Computed properties of NiAlH6 (R-3)

NiAlH6 was built from CrAlF6 (R-3) by replacing F by H, then replacing Cr by Ni.

Method
Structure relaxed by PBEsol in our DFT code. Relaxed separately: the hybrid HSE06 (our DFT code), the machine-learned potential PET-OMat-S and r2SCAN (our DFT code).

Computing times, on virtual CPUs of a shared AMD EPYC server
Method | k-points | One run
PBEsol (our DFT code) | 10×10×10 | 21 s on 1 CPU
r2SCAN (our DFT code) | 10×10×10 | 33 s on 1 CPU
HSE06 (our DFT code) | 10×10×10 | 53 s on 4 CPUs
RPA@PBEsol (VASP) | n/a | not given
PET-OMat-S | n/a | under 1 s on 1 CPU
PBEsol+DMFT (w2dynamics) | 12×12×12 | not given
One run is the wall time to compute the 8-atom cell from scratch, at fixed geometry with those k-points, plus any analysis of its bands, orbitals and charges, which differs between methods. The RPA's time for a cell covers about twenty starts of its program, on the primitive cell and several k-meshes, which count as one run. DMFT's k-points and times are for primitive cells, which can have fewer atoms, and one run covers its bands and all the iterations of its loop.

The properties listed below are for a state with no moment on Ni. HSE06 tends to make a metal's bands too wide and its moments too large, so a GGA is often nearer to measurement. The density of states is a broadened average over interpolated bands, and can be 20% or more from the value at the Fermi level itself.

Structure
The crystal is trigonal (R-3). Its primitive cell in extended XYZ format, in Å:
8
Lattice="2.1009 1.213 3.743 -2.1009 1.213 3.743 0 -2.4259 3.743" pbc="T T T"
H -0.635 1.097 6.479
H 0.635 -1.097 4.75
H 1.267 0.001 6.479
H -1.267 -0.001 4.75
H -0.633 -1.098 6.479
H 0.633 1.098 4.75
Al 0 0 0
Ni 0 0 5.615

Stability
At 0 K, PBEsol finds no imaginary vibration at the zone centre. In PBEsol it is unstable against its elements. The RPA's numerical error is about 5 meV per atom in a crystal with a clear gap and 15 in one without (40 in a magnetic metal), or at times three times that, so it doesn't resolve smaller differences. Its formation energies count from magnetic elements whose own energies can be 0.1 to 0.2 eV per atom off. In RPA@PBEsol (VASP), at the PBEsol geometry and so with some strain energy, this crystal's formation energy from the elements is 0.225 eV/atom.

Properties
Property | PBEsol | HSE06 | PET-OMat-S | r2SCAN
Formation energy (eV/atom) | 0.086 | 0.126 | 0.119 | 0.102
Volume per atom (Å³) | 7.15 | 7.95 | 8.01 | 7.79
Bulk modulus (GPa) | 33 | n/a | 35 | 31
Density of states at E_F (states/eV per atom) | 0.14 | 0.13 | n/a | 0.15
Shear modulus (GPa) | 29 | n/a | 38 | 37
Debye temperature from elasticity (K) | 564 | n/a | 653 | 637
Highest phonon at Γ (cm⁻¹) | 1882 | 2018 | 1941 | 2016

It has no band gap in PBEsol. It has none in HSE06 either. BEEF-vdW in the program VASP disagrees on the volume per atom, giving 8.79 Å³. Dynamical mean-field theory (PBEsol+DMFT in w2dynamics; U = 8.5 eV and J = 0.93 eV on Ni d) describes the paramagnet at 600 K. Such results depend on U and J. The paramagnet is a Fermi liquid. It has a mass enhancement of 1.1 and no large unscreened d moment.